Relaxed structures: MgZnO2

In MgZnO2, one Zn atom in 8 was replaced by Al, Ga or Bi. All runs used one cell of 32 atoms, in which the atoms and the lattice relaxed.

Al substituting for Zn in MgZnO2 (R-3m), 1 in 8, relaxed in r2SCAN:
{"group": "R3m", "cell": {"a": 6.012, "c": 29.406}, "sites": [["Al", "3a", 0, 0, 0.1232], ["Mg", "3a", 0, 0, 0.3759], ["Mg", "3a", 0, 0, 0.6255], ["Mg", "9b", 0.0017, 0.5009, 0.3744], ["Mg", "9b", 0.1672, 0.3343, 0.9591], ["O", "3a", 0, 0, 0.2521], ["O", "3a", 0, 0, 0.4998], ["O", "3a", 0, 0, 0.7476], ["O", "3a", 0, 0, 0.9999], ["O", "9b", 0.0004, 0.5002, 0.2522], ["O", "9b", 0.0023, 0.5011, 0.001], ["O", "9b", 0.0207, 0.5104, 0.7499], ["O", "9b", 0.1827, 0.3654, 0.8281], ["Zn", "3a", 0, 0, 0.8777], ["Zn", "9b", 0.0002, 0.5001, 0.8755], ["Zn", "9b", 0.1691, 0.3382, 0.4592]]}

Al substituting for Zn in MgZnO2 (R-3m), 1 in 8, relaxed in PBEsol:
{"group": "R3m", "cell": {"a": 6.02, "c": 29.39}, "sites": [["Al", "3a", 0, 0, 0.1235], ["Mg", "3a", 0, 0, 0.3761], ["Mg", "3a", 0, 0, 0.6253], ["Mg", "9b", 0.0017, 0.5009, 0.3744], ["Mg", "9b", 0.1671, 0.3343, 0.9589], ["O", "3a", 0, 0, 0.252], ["O", "3a", 0, 0, 0.4997], ["O", "3a", 0, 0, 0.748], ["O", "3a", 0, 0, 0.9998], ["O", "9b", 0.0021, 0.5011, 0.0009], ["O", "9b", 0.0211, 0.5106, 0.7502], ["O", "9b", 0.1668, 0.3336, 0.5851], ["O", "9b", 0.1817, 0.3634, 0.8286], ["Zn", "3a", 0, 0, 0.8771], ["Zn", "9b", 0.1667, 0.3335, 0.209], ["Zn", "9b", 0.1688, 0.3377, 0.4591]]}

Ga substituting for Zn in MgZnO2 (R-3m), 1 in 8, relaxed in r2SCAN:
{"group": "R3m", "cell": {"a": 6.024, "c": 29.494}, "sites": [["Ga", "3a", 0, 0, 0.3757], ["Mg", "3a", 0, 0, 0.1253], ["Mg", "3a", 0, 0, 0.8745], ["Mg", "9b", 0.0004, 0.5002, 0.8745], ["Mg", "9b", 0.1676, 0.3352, 0.4592], ["O", "3a", 0, 0, 0.0001], ["O", "3a", 0, 0, 0.2479], ["O", "3a", 0, 0, 0.5], ["O", "3a", 0, 0, 0.7523], ["O", "9b", 0.0002, 0.5001, 0.2478], ["O", "9b", 0.0152, 0.5076, 0.0025], ["O", "9b", 0.1672, 0.3345, 0.8329], ["O", "9b", 0.1717, 0.3434, 0.0845], ["Zn", "3a", 0, 0, 0.6234], ["Zn", "9b", 0.0017, 0.5009, 0.375], ["Zn", "9b", 0.0019, 0.501, 0.6238]]}

Ga substituting for Zn in MgZnO2 (R-3m), 1 in 8, relaxed in PBEsol:
{"group": "R3m", "cell": {"a": 6.032, "c": 29.488}, "sites": [["Ga", "3a", 0, 0, 0.1244], ["Mg", "3a", 0, 0, 0.3748], ["Mg", "3a", 0, 0, 0.6253], ["Mg", "9b", 0.0019, 0.501, 0.3742], ["Mg", "9b", 0.1669, 0.3337, 0.9587], ["O", "3a", 0, 0, 0.2518], ["O", "3a", 0, 0, 0.4998], ["O", "3a", 0, 0, 0.748], ["O", "3a", 0, 0, 0], ["O", "9b", 0.0011, 0.5005, 0.0004], ["O", "9b", 0.01, 0.505, 0.749], ["O", "9b", 0.1668, 0.3336, 0.5852], ["O", "9b", 0.174, 0.348, 0.8309], ["Zn", "3a", 0, 0, 0.8766], ["Zn", "9b", 0.1675, 0.335, 0.4584], ["Zn", "9b", 0.1677, 0.3354, 0.2095]]}

Bi substituting for Zn in MgZnO2 (R-3m), 1 in 8, relaxed in r2SCAN:
{"group": "R3m", "cell": {"a": 6.097, "c": 30.234}, "sites": [["Bi", "3a", 0, 0, 0.126], ["Mg", "3a", 0, 0, 0.372], ["Mg", "3a", 0, 0, 0.6256], ["Mg", "9b", 0.0035, 0.5018, 0.3717], ["Mg", "9b", 0.1669, 0.3338, 0.9586], ["O", "3a", 0, 0, 0.2529], ["O", "3a", 0, 0, 0.4963], ["O", "3a", 0, 0, 0.7486], ["O", "3a", 0, 0, 0.9987], ["O", "9b", 0.0029, 0.5015, 0.2532], ["O", "9b", 0.0171, 0.5085, 0.5053], ["O", "9b", 0.1679, 0.3358, 0.3322], ["O", "9b", 0.1714, 0.3429, 0.0762], ["Zn", "3a", 0, 0, 0.8787], ["Zn", "9b", 0.1669, 0.3338, 0.4578], ["Zn", "9b", 0.1704, 0.3408, 0.2121]]}

Bi substituting for Zn in MgZnO2 (R-3m), 1 in 8, relaxed in PBEsol:
{"group": "R3m", "cell": {"a": 6.104, "c": 30.195}, "sites": [["Bi", "3a", 0, 0, 0.1262], ["Mg", "3a", 0, 0, 0.3721], ["Mg", "3a", 0, 0, 0.6255], ["Mg", "9b", 0.0035, 0.5017, 0.3719], ["Mg", "9b", 0.167, 0.3339, 0.9585], ["O", "3a", 0, 0, 0.2525], ["O", "3a", 0, 0, 0.4963], ["O", "3a", 0, 0, 0.7488], ["O", "3a", 0, 0, 0.9988], ["O", "9b", 0.0027, 0.5014, 0.253], ["O", "9b", 0.0184, 0.5092, 0.5051], ["O", "9b", 0.1678, 0.3355, 0.3322], ["O", "9b", 0.1714, 0.3429, 0.0766], ["Zn", "3a", 0, 0, 0.8788], ["Zn", "9b", 0.167, 0.334, 0.4579], ["Zn", "9b", 0.1707, 0.3414, 0.2119]]}
